Relaxed structures: In2AlP3

In In2AlP3, one P atom in 12 (next to 4 In) was replaced by As or Te. All runs used one cell of 24 atoms, in which the atoms and the lattice relaxed.

As substituting for P (next to 4 In) in In2AlP3 (P3m1), 1 in 12, relaxed in PBE (VASP):
{"group": "P3m1", "cell": {"a": 8.233, "c": 10.095}, "sites": [["Al", "1c", "2/3", "1/3", 0.0024], ["Al", "3d", 0.1673, 0.3346, 0.9994], ["As", "1a", 0, 0, 0.5803], ["In", "1a", 0, 0, 0.3189], ["In", "1b", "1/3", "2/3", 0.6734], ["In", "3d", 0.3393, 0.1696, 0.6764], ["In", "3d", 0.5001, 0.0003, 0.3277], ["P", "1b", "1/3", "2/3", 0.9294], ["P", "1c", "2/3", "1/3", 0.2373], ["P", "3d", 0.0002, 0.5001, 0.5822], ["P", "3d", 0.1679, 0.3357, 0.2343], ["P", "3d", 0.3343, 0.1672, 0.9326]]}

Te substituting for P (next to 4 In) in In2AlP3 (P3m1), 1 in 12, relaxed in PBE (VASP):
{"group": "P3m1", "cell": {"a": 8.303, "c": 10.194}, "sites": [["Al", "1c", "2/3", "1/3", 0.0051], ["Al", "3d", 0.1693, 0.3387, 0.9975], ["In", "1a", 0, 0, 0.2888], ["In", "1b", "1/3", "2/3", 0.6771], ["In", "3d", 0.3612, 0.1806, 0.6864], ["In", "3d", 0.5014, 0.0027, 0.3273], ["P", "1b", "1/3", "2/3", 0.9293], ["P", "1c", "2/3", "1/3", 0.238], ["P", "3d", 0.0026, 0.5013, 0.582], ["P", "3d", 0.1712, 0.3424, 0.2316], ["P", "3d", 0.3348, 0.1674, 0.9379], ["Te", "1a", 0, 0, 0.5736]]}
